Relaxed structures: InAl5N6

In InAl5N6, every In atom was replaced by Sc or Ga. Each began in the structure of InAl5N6, and the atoms and the lattice relaxed within its symmetry.

InAl5N6 (R3), relaxed in PBEsol (VASP):
{"group": "R3", "cell": {"a": 5.51, "c": 15.331}, "sites": [["Al", "3a", 0, 0, 0.0027], ["Al", "3a", 0, 0, 0.6643], ["Al", "9b", 0.0082, 0.6699, 0.5003], ["In", "3a", 0, 0, 0.3312], ["N", "3a", 0, 0, 0.1302], ["N", "3a", 0, 0, 0.4695], ["N", "3a", 0, 0, 0.7898], ["N", "9b", 0.0355, 0.698, 0.6238]]}

InAl5N6 (R3), relaxed in AM05 (ABINIT):
{"group": "R3", "cell": {"a": 5.509, "c": 15.325}, "sites": [["Al", "3a", 0, 0, 0.3357], ["Al", "3a", 0, 0, 0.9973], ["Al", "9b", 0.0033, 0.6749, 0.1664], ["In", "3a", 0, 0, 0.6688], ["N", "3a", 0, 0, 0.2102], ["N", "3a", 0, 0, 0.5305], ["N", "3a", 0, 0, 0.8698], ["N", "9b", 0.0042, 0.6354, 0.7095]]}

ScAl5N6 (R3), relaxed in PBEsol (VASP):
{"group": "R3", "cell": {"a": 5.537, "c": 14.898}, "sites": [["Al", "3a", 0, 0, 0.3353], ["Al", "3a", 0, 0, 0.9966], ["Al", "9b", 0.0024, 0.658, 0.834], ["N", "3a", 0, 0, 0.2078], ["N", "3a", 0, 0, 0.537], ["N", "3a", 0, 0, 0.8645], ["N", "9b", 0.0032, 0.6377, 0.7067], ["Sc", "3a", 0, 0, 0.6765]]}

GaAl5N6 (R3), relaxed in PBEsol (VASP):
{"group": "R3", "cell": {"a": 5.41, "c": 15.073}, "sites": [["Al", "3a", 0, 0, 0.334], ["Al", "3a", 0, 0, 0.9995], ["Al", "9b", 0.0018, 0.6673, 0.8335], ["Ga", "3a", 0, 0, 0.6664], ["N", "3a", 0, 0, 0.2076], ["N", "3a", 0, 0, 0.5369], ["N", "3a", 0, 0, 0.8728], ["N", "9b", 0.0011, 0.66, 0.7074]]}

GaAl5N6 (R3), relaxed in AM05 (ABINIT):
{"group": "R3", "cell": {"a": 5.408, "c": 15.064}, "sites": [["Al", "3a", 0, 0, 0.334], ["Al", "3a", 0, 0, 0.9995], ["Al", "9b", 0.0018, 0.6673, 0.8335], ["Ga", "3a", 0, 0, 0.6664], ["N", "3a", 0, 0, 0.2076], ["N", "3a", 0, 0, 0.5369], ["N", "3a", 0, 0, 0.8728], ["N", "9b", 0.0011, 0.66, 0.7074]]}

GaAl5N6 (R3), held on the lattice of InAl5N6, relaxed in PBEsol (VASP):
{"group": "R3", "cell": {"a": 5.511, "c": 15.333}, "sites": [["Al", "3a", 0, 0, 0.0004], ["Al", "3a", 0, 0, 0.6661], ["Al", "9b", 0.0005, 0.6682, 0.8332], ["Ga", "3a", 0, 0, 0.3335], ["N", "3a", 0, 0, 0.1271], ["N", "3a", 0, 0, 0.463], ["N", "3a", 0, 0, 0.7926], ["N", "9b", 0.0077, 0.6735, 0.6259]]}
